Zr4IrRh3As4 (P-43m)

Zr4IrRh3As4 was built from HfRhAs (F-43m) by replacing 25% of the Rh by Ir in an ordered pattern, then replacing Hf by Zr.

Method
Structure relaxed by r2SCAN in the program VASP. Also run on that structure: the hybrid HSE06 (VASP). Relaxed separately: PBEsol (VASP) and the machine-learned potential PET-OMAD-S+D3(BJ).

Computing times, on virtual CPUs of a shared Intel Xeon server
Method | k-points | One run
r2SCAN (VASP) | 4×4×4 | not given
r2SCAN (GPAW) | 4×4×4 | 14 min on 2 CPUs
PBEsol (VASP) | 4×4×4 | not given
MN15-L (VASP) | 4×4×4 | not given
rSCAN (GPAW) | 4×4×4 | 13 min on 2 CPUs
r2SCANh (VASP) | 2×2×2 | not given
HSE06 (VASP) | 3×3×3 | not given
PET-OMAD-S+D3(BJ) | n/a | under 1 s on 1 CPU
One run is the wall time to compute the 12-atom cell from scratch, at fixed geometry with those k-points, plus any analysis of its bands, orbitals and charges, which differs between methods. Semilocal runs correct the energies, forces and stresses of HSE06 (VASP) for a coarse k-mesh, and a single run's time leaves them out.

Spin-orbit coupling is left out of the properties listed below, though the crystal holds Ir. The HSE06 k-mesh is coarse, which can put its gap about 0.05 eV off.

Properties
Property | r2SCAN | HSE06 | PBEsol | PET-OMAD-S+D3(BJ)
Band gap (eV) | 1.35 | 1.68 | 1.16 | n/a
Formation energy (eV/atom) | −1.144 | n/a | −1.010 | −0.983
Volume per atom (Å³) | 18.80 | n/a | 18.45 | 17.94
Bulk modulus (GPa) | 163 | n/a | 166 | 190
Harmonic-mean electron mass (m_e) | 0.668 | 0.941 | 0.570 | n/a
Harmonic-mean hole mass (m_e) | 0.32 | 0.31 | 0.35 | n/a
Shear modulus (GPa) | 65 | n/a | 64 | 65
Debye temperature from elasticity (K) | 345 | n/a | 342 | 344

In r2SCAN the gap is direct; the valence edge is mainly Zr d. MN15-L in the program VASP disagrees on the harmonic-mean electron mass, giving 1.961 m_e.

Stability
At 0 K, PBEsol finds no imaginary vibration at the zone centre.

Structure
data_Zr4IrRh3As4
_symmetry_space_group_name_H-M 'P-43m'
_symmetry_Int_Tables_number 215
_cell_length_a 6.088
_cell_length_b 6.088
_cell_length_c 6.088
_cell_angle_alpha 90
_cell_angle_beta 90
_cell_angle_gamma 90
loop_
_atom_site_label
_atom_site_fract_x
_atom_site_fract_y
_atom_site_fract_z
As1 0.2501 0.2501 0.7499
Ir1 0.5 0.5 0.5
Rh1 0 0 0.5
Zr1 0.2484 0.2484 0.2484